Relaxed structures: Cu2O

In Cu2O, every Cu atom was replaced by Li, Ag or In. Each began in the structure of Cu2O, and the atoms and the lattice relaxed within its symmetry.

In2O (Pn-3m), unstable to distortion according to a learned potential, relaxed in LDA (Quantum ESPRESSO):
{"group": "Pn-3m", "origin": 2, "cell": {"a": 4.955}, "sites": [["In", "4c", 0, 0, 0.5], ["O", "2a", 0.25, 0.25, 0.25]]}
